Relaxed structures: La2BiO2

In La2BiO2, one La atom in 10 was replaced by Na, Ca or Ti. All runs used one cell of 25 atoms, in which the atoms and the lattice relaxed.

Na substituting for La in La2BiO2 (I4/mmm), 1 in 10, relaxed in r2SCAN (our DFT code):
25
Lattice="-4.0872 -8.1294 0.0125 8.2277 -4.0914 0.0227 -2.0583 6.093 7.4203" pbc="T T T"
Bi -0.065 -8.551 0.041
Bi 4.107 -8.642 0.046
Bi 0.425 -4.042 0.034
Bi 3.815 -3.63 0.015
Bi 4.168 -11.795 0.053
La 2.02 -6.117 2.533
La -2.004 -2.043 2.521
La -2.045 -6.161 2.574
La 2.096 -2.024 2.643
La 6.147 -2.04 2.591
O 2.153 -8.124 3.636
O 4.156 -6.075 3.649
O 0.011 -6.038 3.62
O -2.078 -4.05 3.683
O 4.13 -2.154 3.722
O 2.071 -4.106 3.791
O -0.029 -2.072 3.764
O -2.003 -0.045 3.754
O 1.956 -0.004 3.752
O -0.01 2.021 3.779
Na 4.139 -0.011 4.698
La -0.011 -4.15 4.919
La 4.131 -4.063 4.943
La -4.162 -4.024 4.872
La 0.026 -0.006 4.961

Na substituting for La in La2BiO2 (I4/mmm), 1 in 10, relaxed in PBEsol (our DFT code):
25
Lattice="-4.0332 -8.0478 0.006 8.0687 -4.0251 -0.0036 -2.0226 6.0334 7.3462" pbc="T T T"
Bi 4.13 -8.49 0.016
Bi -0.267 -8.303 0.021
Bi -3.784 -7.81 0.02
Bi 0.223 -3.96 0.014
Bi 3.695 -3.628 0.003
La 1.963 -6.013 2.459
La -1.98 -2.036 2.473
La 6.033 -2 2.475
La -2.01 -6.082 2.558
La 2.021 -1.985 2.594
O 2.082 -8.025 3.505
O 0.008 -5.956 3.62
O 4.052 -5.991 3.574
O 4.057 -2.107 3.611
O -2.05 -4.003 3.678
O 2.01 -4.041 3.741
O -1.964 -0.035 3.665
O 1.915 0.001 3.724
O -0.025 2.001 3.727
O -0.045 -2.048 3.761
Na 4.072 -0.02 4.704
La -4.126 -3.984 4.809
La 4.065 -3.99 4.85
La -0.019 -4.094 4.905
La 0.016 0.006 4.927

Na substituting for La in La2BiO2 (I4/mmm), 1 in 10, relaxed in HSE06 (our DFT code):
25
Lattice="-4.078 -8.131 0.0099 8.2105 -4.0928 0.0258 -2.0511 6.0953 7.431" pbc="T T T"
Bi 4.074 -8.676 0.047
Bi -0.084 -8.558 0.04
Bi 0.49 -4.027 0.037
Bi 3.813 -3.611 0.017
Bi 4.18 -11.803 0.055
La 2.014 -6.118 2.55
La -1.997 -2.04 2.543
La -2.046 -6.164 2.586
La 6.133 -2.038 2.605
La 2.096 -2.024 2.659
O 2.156 -8.126 3.635
O 0.008 -6.03 3.618
O 4.147 -6.075 3.656
O -2.074 -4.05 3.684
O 4.122 -2.161 3.73
O 2.066 -4.108 3.798
O -0.028 -2.073 3.774
O -1.999 -0.044 3.761
O 1.944 -0.004 3.752
O -0.011 2.021 3.783
Na 4.131 -0.009 4.704
La -0.012 -4.149 4.916
La 4.115 -4.068 4.939
La -4.149 -4.026 4.864
La 0.022 -0.004 4.956

Na substituting for La in La2BiO2 (I4/mmm), 1 in 10, relaxed in LDA (CP2K):
25
Lattice="-4.0234 -7.9948 0.0076 8.0488 -3.9983 0.0009 -2.0148 5.9906 7.2721" pbc="T T T"
Bi 4.077 -11.709 0.023
Bi 4.004 -8.416 0.018
Bi -0.08 -8.302 0.029
Bi 0.235 -3.934 0.016
Bi 3.804 -3.603 0.005
La 1.971 -5.99 2.421
La -1.979 -2.002 2.433
La -2.021 -6.045 2.489
La 2.028 -1.979 2.536
La 6.016 -1.992 2.49
O 2.079 -7.967 3.527
O -0.001 -5.936 3.535
O 4.044 -5.948 3.565
O -2.054 -3.981 3.619
O 4.032 -2.088 3.615
O 2.012 -4.019 3.693
O -0.037 -2.031 3.691
O -1.964 -0.039 3.684
O 1.924 0 3.666
O -0.01 1.987 3.709
Na 4.058 -0.004 4.62
La -0.026 -4.079 4.836
La -4.099 -3.955 4.802
La 4.039 -3.967 4.851
La 0.033 -0.01 4.898

Ca substituting for La in La2BiO2 (I4/mmm), 1 in 10, relaxed in r2SCAN (our DFT code):
25
Lattice="-4.0501 -8.1012 -0.0003 8.1017 -4.0513 -0.0001 -2.0257 6.0765 7.2418" pbc="T T T"
Bi -0.017 -8.096 0.018
Bi 4.119 -8.01 0.004
Bi 4.113 -4.129 0.005
Bi 8.009 -4.127 0.005
Bi -0.094 -3.961 0.005
La -2.032 -6.08 2.434
La 2.002 -6.078 2.434
La 2.02 -2.013 2.435
La 6.054 -2.011 2.434
La -2.04 -2.02 2.466
O 2.035 -8.092 3.594
O -0.019 -6.046 3.595
O 4.041 -2.045 3.594
O 1.986 0.001 3.595
O 4.033 -6.055 3.672
O -2.056 -4.049 3.672
O 2.011 -4.046 3.66
O -0.011 -2.036 3.673
O -2.024 0.009 3.672
O -0.015 2.031 3.658
Ca 4.036 0.004 4.685
La -0.019 -4.092 4.865
La -4.111 -4.04 4.864
La 4.041 -4 4.865
La 0.031 0.001 4.864

Ca substituting for La in La2BiO2 (I4/mmm), 1 in 10, relaxed in PBEsol (our DFT code):
25
Lattice="-4.0058 -8.0126 -0.0005 8.0123 -4.0066 0.0006 -2.0026 6.0098 7.1502" pbc="T T T"
Bi -0.016 -8.008 0.018
Bi 4.065 -7.929 0.005
Bi 4.065 -4.077 0.006
Bi 7.927 -4.077 0.006
Bi -0.089 -3.928 0.005
La -2.011 -6.012 2.393
La 1.981 -6.01 2.394
La -2.017 -1.998 2.423
La 1.997 -1.992 2.394
La 5.989 -1.99 2.393
O 2.013 -8.003 3.55
O -0.019 -5.98 3.551
O 3.989 -5.987 3.625
O -2.034 -4.004 3.625
O 1.989 -4.001 3.614
O -0.011 -2.014 3.625
O 3.997 -2.022 3.55
O -2.001 0.009 3.624
O 1.964 0.001 3.551
O -0.015 2.009 3.613
Ca 3.992 0.005 4.638
La -4.065 -3.996 4.812
La -0.019 -4.045 4.814
La 3.997 -3.957 4.813
La 0.03 0.001 4.813

Ca substituting for La in La2BiO2 (I4/mmm), 1 in 10, relaxed in HSE06 (our DFT code):
25
Lattice="-4.0394 -8.0804 -0.0016 8.0799 -4.0408 -0.0003 -2.0199 6.0618 7.258" pbc="T T T"
Bi -0.017 -8.076 0.017
Bi 4.134 -7.969 0.004
Bi 4.129 -4.133 0.005
Bi 7.969 -4.141 0.005
Bi -0.127 -3.932 0.004
La -2.027 -6.063 2.448
La 1.997 -6.062 2.446
La 2.013 -2.007 2.448
La 6.039 -2.007 2.447
La -2.034 -2.014 2.492
O 2.036 -8.071 3.592
O -0.018 -6.024 3.595
O 4.03 -2.045 3.594
O 1.975 0.001 3.597
O 4.02 -6.038 3.683
O -2.051 -4.039 3.685
O 2.005 -4.035 3.667
O -0.009 -2.031 3.686
O -2.018 0.011 3.685
O -0.015 2.026 3.669
Ca 4.025 0.005 4.685
La -0.018 -4.081 4.865
La -4.101 -4.03 4.864
La 4.029 -3.989 4.864
La 0.032 0.001 4.867

Ca substituting for La in La2BiO2 (I4/mmm), 1 in 10, relaxed in LDA (CP2K):
25
Lattice="-3.9925 -7.9852 -0.0001 7.9852 -3.9927 0.0003 -1.9961 5.9889 7.0926" pbc="T T T"
Bi -0.014 -7.979 0.018
Bi 4.042 -7.915 0.005
Bi 4.043 -4.053 0.005
Bi 7.905 -4.052 0.005
Bi -0.079 -3.922 0.004
La -2.005 -5.991 2.362
La 1.974 -5.989 2.362
La -2.011 -1.991 2.386
La 1.99 -1.986 2.362
La 5.969 -1.983 2.362
O 2.001 -7.976 3.526
O -0.019 -5.964 3.526
O 3.983 -2.01 3.526
O 1.962 0.001 3.526
O 3.976 -5.967 3.594
O -2.028 -3.99 3.594
O 1.982 -3.987 3.584
O -0.012 -2.008 3.593
O -1.994 0.008 3.593
O -0.014 2.002 3.584
Ca 3.978 0.005 4.609
La -4.052 -3.982 4.787
La -0.02 -4.032 4.787
La 3.983 -3.943 4.787
La 0.03 0 4.787

Ti substituting for La in La2BiO2 (I4/mmm), 1 in 10, relaxed in r2SCAN (our DFT code):
{"group": "I4", "cell": {"a": 9.025, "c": 13.924}, "sites": [["Bi", "2a", 0, 0, 0.8011], ["Bi", "8c", 0.0934, 0.2926, 0.2978], ["La", "2a", 0, 0, 0.465], ["La", "8c", 0.1025, 0.3019, 0.9616], ["La", "8c", 0.103, 0.302, 0.6418], ["O", "4b", 0, 0.5, 0.0501], ["O", "8c", 0.0902, 0.817, 0.0545], ["O", "8c", 0.1036, 0.7985, 0.5533], ["Ti", "2a", 0, 0, 0.0974]]}

Ti substituting for La in La2BiO2 (I4/mmm), 1 in 10, relaxed in PBEsol (our DFT code):
{"group": "I4", "cell": {"a": 8.928, "c": 13.736}, "sites": [["Bi", "2a", 0, 0, 0.8007], ["Bi", "8c", 0.0944, 0.2893, 0.297], ["La", "2a", 0, 0, 0.4646], ["La", "8c", 0.1021, 0.3011, 0.9611], ["La", "8c", 0.1028, 0.3021, 0.6422], ["O", "4b", 0, 0.5, 0.0496], ["O", "8c", 0.0908, 0.8162, 0.0551], ["O", "8c", 0.1033, 0.7982, 0.5533], ["Ti", "2a", 0, 0, 0.1008]]}

Ti substituting for La in La2BiO2 (I4/mmm), 1 in 10, relaxed in HSE06 (our DFT code):
{"group": "I4", "cell": {"a": 8.996, "c": 13.921}, "sites": [["Bi", "2a", 0, 0, 0.8015], ["Bi", "8c", 0.0901, 0.2934, 0.2977], ["La", "2a", 0, 0, 0.4657], ["La", "8c", 0.1024, 0.3017, 0.6415], ["La", "8c", 0.1026, 0.3018, 0.9619], ["O", "4b", 0, 0.5, 0.0501], ["O", "8c", 0.0897, 0.8179, 0.0546], ["O", "8c", 0.1039, 0.7986, 0.5533], ["Ti", "2a", 0, 0, 0.0966]]}

Ti substituting for La in La2BiO2 (I4/mmm), 1 in 10, relaxed in LDA (CP2K):
{"group": "I4", "cell": {"a": 8.892, "c": 13.676}, "sites": [["Bi", "2a", 0, 0, 0.8006], ["Bi", "8c", 0.0943, 0.2939, 0.2977], ["La", "2a", 0, 0, 0.4628], ["La", "8c", 0.102, 0.301, 0.9604], ["La", "8c", 0.103, 0.3019, 0.6427], ["O", "4b", 0, 0.5, 0.0498], ["O", "8c", 0.0907, 0.8164, 0.0555], ["O", "8c", 0.1028, 0.7985, 0.5528], ["Ti", "2a", 0, 0, 0.1005]]}
